Relaxed structures: CaMgNi2In4

Films of CaMgNi2In4 with (010) faces were cut to different thicknesses. Each has the bulk's composition, and bare surfaces. Indices refer to the conventional cell of the ordered crystal (Amm2). The in-plane lattice was held at the bulk's, and all atoms relaxed.

CaMgNi2In4 (Amm2), relaxed in PBEsol:
{"group": "Amm2", "cell": {"a": 7.523, "b": 4.207, "c": 9.989}, "sites": [["Ca", "2a", 0, 0, 0.9985], ["In", "4c", 0.2036, 0, 0.707], ["In", "4c", 0.3059, 0, 0.414], ["Mg", "2b", 0.5, 0, 0.1235], ["Ni", "2a", 0, 0, 0.2809], ["Ni", "2b", 0.5, 0, 0.8462]]}

The (010) surface of CaMgNi2In4 (Amm2), 4.2 Å film, relaxed in r2SCAN:
16
Lattice="10.0549 0 0 0 7.5356 0 0 0 15.1036" pbc="T T F"
In 2.067 1.811 6.071
In 2.067 5.724 6.071
In 9.085 1.992 6.361
In 9.085 5.544 6.361
Ca 5.486 0 6.469
Mg 5.983 3.768 6.988
Ni 3.361 3.768 7.085
Ni 8.024 0 7.519
Ni 2.997 0 7.585
Ni 8.388 3.768 8.018
Mg 0.956 3.768 8.115
Ca 0.459 0 8.635
In 4.058 1.992 8.742
In 4.058 5.544 8.742
In 7.095 1.811 9.033
In 7.095 5.724 9.033

The (010) surface of CaMgNi2In4 (Amm2), 4.2 Å film, relaxed in PBEsol:
16
Lattice="9.9887 0 0 0 7.5227 0 0 0 15.1036" pbc="T T F"
In 2.051 1.801 6.078
In 2.051 5.722 6.078
In 9.029 1.998 6.353
In 9.029 5.525 6.353
Ca 5.435 0 6.501
Mg 5.953 3.761 6.961
Ni 3.339 3.761 7.078
Ni 7.972 0 7.497
Ni 2.978 0 7.606
Ni 8.334 3.761 8.026
Mg 0.959 3.761 8.142
Ca 0.441 0 8.602
In 4.035 1.998 8.751
In 4.035 5.525 8.751
In 7.045 1.801 9.025
In 7.045 5.722 9.025

The (010) surface of CaMgNi2In4 (Amm2), 6.3 Å film, relaxed in r2SCAN:
24
Lattice="10.0549 0 0 0 7.5356 0 0 0 17.2071" pbc="T T F"
Ca 5.11 0 6.392
In 9.131 2.296 6.382
In 9.131 5.239 6.382
In 2.066 1.592 6.499
In 2.066 5.944 6.499
Ni 8.003 0 6.688
Ni 3.441 3.768 6.756
Mg 6.188 3.768 6.78
Ni 2.77 0 8.604
Ca 10.024 0 8.604
In 7.122 1.534 8.604
In 4.225 2.188 8.604
Mg 1.197 3.768 8.604
Ni 8.518 3.768 8.604
In 4.225 5.348 8.604
In 7.122 6.002 8.604
Mg 6.188 3.768 10.427
Ni 8.003 0 10.519
Ni 3.441 3.768 10.452
In 2.066 1.592 10.709
In 2.066 5.944 10.709
Ca 5.11 0 10.815
In 9.131 2.296 10.825
In 9.131 5.239 10.825

The (010) surface of CaMgNi2In4 (Amm2), 6.3 Å film, relaxed in PBEsol:
24
Lattice="9.9887 0 0 0 7.5227 0 0 0 17.2071" pbc="T T F"
Ca 5.087 0 6.428
In 9.078 2.29 6.403
In 9.078 5.232 6.403
In 2.05 1.582 6.514
In 2.05 5.941 6.514
Ni 7.952 0 6.702
Ni 3.399 3.761 6.778
Mg 6.134 3.761 6.767
Ni 2.762 0 8.604
Ca 9.954 0 8.604
In 7.073 1.534 8.604
In 4.204 2.181 8.604
Mg 1.199 3.761 8.604
Ni 8.457 3.761 8.604
In 4.204 5.342 8.604
In 7.073 5.989 8.604
Ni 3.399 3.761 10.429
Mg 6.134 3.761 10.44
Ni 7.952 0 10.505
In 2.05 1.582 10.693
In 2.05 5.941 10.693
Ca 5.087 0 10.779
In 9.078 2.29 10.804
In 9.078 5.232 10.804

The (010) surface of CaMgNi2In4 (Amm2), 8.4 Å film, relaxed in r2SCAN:
32
Lattice="10.0549 0 0 0 7.5356 0 0 0 19.3107" pbc="T T F"
Ca 5.119 0 6.429
In 2.076 1.613 6.433
In 9.084 2.306 6.383
In 9.084 5.23 6.383
In 2.076 5.923 6.433
Ni 7.972 0 6.732
Ni 3.445 3.768 6.716
Mg 6.218 3.768 6.851
Ni 2.812 0 8.484
Ca 10.037 0 8.509
In 4.212 2.25 8.62
Mg 1.218 3.768 8.57
Ni 8.516 3.768 8.635
In 4.212 5.286 8.62
In 7.119 1.523 8.69
In 7.119 6.013 8.69
In 2.091 1.523 10.621
In 2.091 6.013 10.621
In 9.239 2.25 10.691
Ni 3.489 3.768 10.676
Mg 6.245 3.768 10.741
In 9.239 5.286 10.691
Ca 5.01 0 10.802
Ni 7.839 0 10.826
Mg 1.191 3.768 12.46
Ni 2.945 0 12.579
Ni 8.472 3.768 12.595
Ca 0.091 0 12.882
In 7.104 1.613 12.877
In 4.057 2.306 12.928
In 4.057 5.23 12.928
In 7.104 5.923 12.877

The (010) surface of CaMgNi2In4 (Amm2), 8.4 Å film, relaxed in PBEsol:
32
Lattice="9.9887 0 0 0 7.5227 0 0 0 19.3107" pbc="T T F"
In 9.036 2.298 6.415
In 9.036 5.224 6.415
Ca 5.089 0 6.481
In 2.06 1.606 6.467
In 2.06 5.917 6.467
Ni 7.921 0 6.754
Ni 3.41 3.761 6.752
Mg 6.163 3.761 6.85
Ni 2.804 0 8.494
Ca 9.969 0 8.521
In 4.191 2.243 8.639
Mg 1.214 3.761 8.58
Ni 8.449 3.761 8.636
In 4.191 5.28 8.639
In 7.065 1.518 8.7
In 7.065 6.005 8.7
In 2.071 1.518 10.61
In 2.071 6.005 10.61
In 9.185 2.243 10.672
Ni 3.454 3.761 10.675
Mg 6.208 3.761 10.731
In 9.185 5.28 10.672
Ca 4.975 0 10.79
Ni 7.799 0 10.817
Mg 1.169 3.761 12.46
Ni 2.927 0 12.557
Ni 8.404 3.761 12.558
Ca 0.094 0 12.83
In 7.054 1.606 12.844
In 7.054 5.917 12.844
In 4.041 2.298 12.896
In 4.041 5.224 12.896

The (010) surface of CaMgNi2In4 (Amm2), 10.5 Å film, relaxed in r2SCAN:
40
Lattice="10.0549 0 0 0 7.5356 0 0 0 21.4143" pbc="T T F"
Ca 5.088 0 6.401
In 2.068 1.603 6.431
In 9.091 2.31 6.362
In 9.091 5.226 6.362
In 2.068 5.933 6.431
Ni 7.971 0 6.655
Ni 3.446 3.768 6.662
Mg 6.217 3.768 6.763
Ca 10.037 0 8.514
Mg 1.217 3.768 8.542
Ni 2.808 0 8.55
In 7.126 1.535 8.615
In 4.176 2.267 8.609
Ni 8.528 3.768 8.644
In 4.176 5.268 8.609
In 7.126 6.001 8.615
Ca 5.02 0 10.707
Ni 7.882 0 10.707
In 2.083 1.53 10.707
In 9.232 2.288 10.707
Ni 3.512 3.768 10.707
Mg 6.287 3.768 10.707
In 9.232 5.248 10.707
In 2.083 6.005 10.707
In 7.126 1.535 12.799
In 4.176 2.267 12.805
Ni 8.528 3.768 12.77
In 4.176 5.268 12.805
In 7.126 6.001 12.799
Ni 2.808 0 12.864
Ca 10.037 0 12.9
Mg 1.217 3.768 12.872
Mg 6.217 3.768 14.651
Ni 7.971 0 14.76
Ni 3.446 3.768 14.752
Ca 5.088 0 15.013
In 2.068 1.603 14.984
In 2.068 5.933 14.984
In 9.091 2.31 15.052
In 9.091 5.226 15.052

The (010) surface of CaMgNi2In4 (Amm2), 10.5 Å film, relaxed in PBEsol:
40
Lattice="9.9887 0 0 0 7.5227 0 0 0 21.4143" pbc="T T F"
In 9.041 2.304 6.41
In 9.041 5.219 6.41
Ca 5.063 0 6.467
In 2.048 1.6 6.486
In 2.048 5.922 6.486
Ni 7.922 0 6.698
Ni 3.412 3.761 6.714
Mg 6.16 3.761 6.78
Ca 9.966 0 8.54
Ni 2.798 0 8.565
In 7.073 1.532 8.643
In 4.16 2.259 8.64
Mg 1.216 3.761 8.587
In 4.16 5.263 8.64
In 7.073 5.991 8.643
Ni 8.461 3.761 8.658
Ca 4.987 0 10.707
Ni 7.841 0 10.707
In 2.062 1.517 10.707
In 9.179 2.283 10.707
Ni 3.467 3.761 10.707
Mg 6.245 3.761 10.707
In 9.179 5.24 10.707
In 2.062 6.005 10.707
Ni 2.798 0 12.849
In 7.073 1.532 12.772
In 4.16 2.259 12.774
Mg 1.216 3.761 12.827
Ni 8.461 3.761 12.756
In 4.16 5.263 12.774
In 7.073 5.991 12.772
Ca 9.966 0 12.875
Mg 6.16 3.761 14.635
Ni 7.922 0 14.716
Ni 3.412 3.761 14.701
Ca 5.063 0 14.947
In 2.048 1.6 14.928
In 2.048 5.922 14.928
In 9.041 2.304 15.004
In 9.041 5.219 15.004
